Computed properties of Cd8SeS3Te4 (P3m1)

Cd8SeS3Te4 was modelled from Zn2STe (P3m1; itself made from ZnS by substitution) by replacing Zn by Cd, then replacing 25% of the S by Se in an ordered pattern.

We optimised the atoms and lattice with plane-wave PBEsol in Quantum ESPRESSO, keeping the symmetry. We then ran the hybrid HSE06 (VASP) and PBE (GPAW) on the result. For comparison we relaxed it with the machine-learned potential PET-MAD-S 1.6.

Computing times, on virtual CPUs of a shared server
Method | k-points | One run
PBEsol (Quantum ESPRESSO) | 4×3×3 | 3.2 min on 6 CPUs
PBE (GPAW) | 4×3×3 | not given
HSE06 (VASP) | 2×2×2 | not given
PET-MAD-S 1.6 | n/a | under 1 s on 1 CPU
One run is the wall time to compute the 16-atom cell from scratch, at fixed geometry with those k-points, plus any analysis of its bands, orbitals and charges, which differs between methods.

Spin-orbit coupling is left out of the properties listed below, though the crystal holds Te. The formation energy's elemental references include the S8 molecule.

Trigonal, P3m1 (No. 156), with a = 8.760 Å, c = 7.185 Å
Se 1a (0, 0, 0.622)
S 3d (0.5007, 0.0013, 0.620)
Cd 1a (0, 0, 0.988), 3d (0.5004, 0.0007, 0.971), 3d (0.1711, 0.3423, 0.524), 1c (2/3, 1/3, 0.523)
Te 3d (0.1687, 0.3374, 0.131), 1c (2/3, 1/3, 0.129)

At 0 K, local-orbital PBEsol in the program SIESTA finds no imaginary vibration at the zone centre.

Property | Method and value
Band gap (eV) | PBEsol gives 0.00, HSE06 gives 0.96, PBE gives 0.12
Formation energy (eV/atom) | PBEsol gives −0.445, PET-MAD-S 1.6 gives −0.654
Volume per atom (Å³) | PBEsol gives 29.84, PET-MAD-S 1.6 gives 30.50
Bulk modulus (GPa) | PET-MAD-S 1.6 gives 45
Shear modulus (GPa) | PET-MAD-S 1.6 gives 12
Debye temperature from elasticity (K) | PET-MAD-S 1.6 gives 163

It has no band gap in PBEsol. The force field Stillinger-Weber disagrees on the Debye temperature from elasticity, giving 230 K.